Monoclinic Ba3SrPt4Te4 from first principles

This crystal was modelled from BaPtTe (P63/mmc) by replacing 25% of the Ba by Sr in an ordered pattern.

How was it computed?
The geometry is from r2SCAN (500 eV cutoff) under symmetry constraints. Values from PBEsol and the machine-learned potential PET-MAD-S 1.6+D3(BJ) follow a separate relaxation.

Computing times, on virtual CPUs of a shared AMD EPYC server
Method | k-points | One run
r2SCAN | 6×6×6 | 2.4 min on 2 CPUs
PBEsol | 6×6×6 | 75 s on 2 CPUs
HSE06 | 4×4×4 | 85 s on 6 CPUs
PET-MAD-S 1.6+D3(BJ) | n/a | under 1 s on 1 CPU
One run is the wall time to compute the 12-atom cell from scratch, at fixed geometry with those k-points, plus any analysis of its bands, orbitals and charges, which differs between methods. Semilocal runs correct the energies, forces and stresses of HSE06 for a coarse k-mesh, and a single run's time leaves them out.

What does the calculation predict?
Property | Method and value
Formation energy (eV/atom) | r2SCAN gives −1.279, PBEsol gives −1.112, PET-MAD-S 1.6+D3(BJ) gives −1.269
Volume per atom (Å³) | r2SCAN gives 28.56, PBEsol gives 27.54, PET-MAD-S 1.6+D3(BJ) gives 28.06
Bulk modulus (GPa) | r2SCAN gives 63, PBEsol gives 65, PET-MAD-S 1.6+D3(BJ) gives 65
Shear modulus (GPa) | r2SCAN gives 27, PBEsol gives 28, PET-MAD-S 1.6+D3(BJ) gives 29
Debye temperature from elasticity (K) | r2SCAN gives 193, PBEsol gives 193, PET-MAD-S 1.6+D3(BJ) gives 199

It has no band gap in r2SCAN. It has none in HSE06 either.

What is known of its stability?
At 0 K, PBEsol finds no imaginary vibration at the zone centre. Its r2SCAN energy of mixing from BaPtTe and SrPtTe in the P63/mmc structure is +5 meV/atom.

Where are the atoms?
Monoclinic, C2/m (No. 12), with a = 19.976 Å, b = 4.656 Å, c = 8.053 Å, β = 113.8°
Te 4i (0.3785, 0, 0.043), 4i (0.1240, 0, 0.456)
Sr 2a (0, 0, 0)
Ba 2d (0, 1/2, 1/2), 4i (0.2500, 0, 0.248)
Pt 4i (0.1224, 0, 0.792), 4i (0.6213, 0, 0.287)